Ni3RuAl4 (Im-3m)

Ni3RuAl4 was built from RuAl (Pm-3m) by replacing 75% of the Ru by Ni in an ordered pattern.

Structure relaxed by PBEsol in a DFT program. Relaxed separately: the machine-learned potential PET-OMat-S and r2SCAN.

Computing times, on virtual CPUs of a shared Intel Xeon (Granite Rapids) server
Method | k-points | One run
PBEsol | 8×8×8 | 19 s on 1 CPU
r2SCAN | 8×8×8 | 17 s on 1 CPU
PET-OMat-S | n/a | under 1 s on 1 CPU
One run is the wall time to compute the 8-atom cell from scratch, at fixed geometry with those k-points, plus any analysis of its bands, orbitals and charges, which differs between methods.

The density of states is a broadened average over interpolated bands, and can be 20% or more from the value at the Fermi level itself. The properties listed below are for a state with no moment on Ni.

data_Ni3RuAl4
_symmetry_space_group_name_H-M 'Im-3m'
_symmetry_Int_Tables_number 229
_cell_length_a 5.79
_cell_length_b 5.79
_cell_length_c 5.79
_cell_angle_alpha 90
_cell_angle_beta 90
_cell_angle_gamma 90
loop_
_atom_site_label
_atom_site_fract_x
_atom_site_fract_y
_atom_site_fract_z
Al1 0.25 0.25 0.25
Ni1 0 0 0.5
Ru1 0 0 0

At 0 K, PBEsol finds no imaginary vibration at the zone centre. Its PBEsol energy of mixing from RuAl and NiAl in the Pm-3m structure is −18 meV/atom.

Formation energy (eV/atom): PBEsol gives −0.681, PET-OMat-S gives −0.676, r2SCAN gives −0.711
Volume per atom (Å³): PBEsol gives 12.13, PET-OMat-S gives 12.44, r2SCAN gives 12.16
Bulk modulus (GPa): PBEsol gives 185, PET-OMat-S gives 171, r2SCAN gives 189
Density of states within 0.4 eV of E_F (states/eV per atom): PBEsol gives 0.45, r2SCAN gives 0.43
Shear modulus (GPa): PBEsol gives 79, PET-OMat-S gives 79, r2SCAN gives 87
Debye temperature from elasticity (K): PBEsol gives 502, PET-OMat-S gives 505, r2SCAN gives 526

It has no band gap in PBEsol, and the states at the Fermi level are mainly Ni d and Ru d.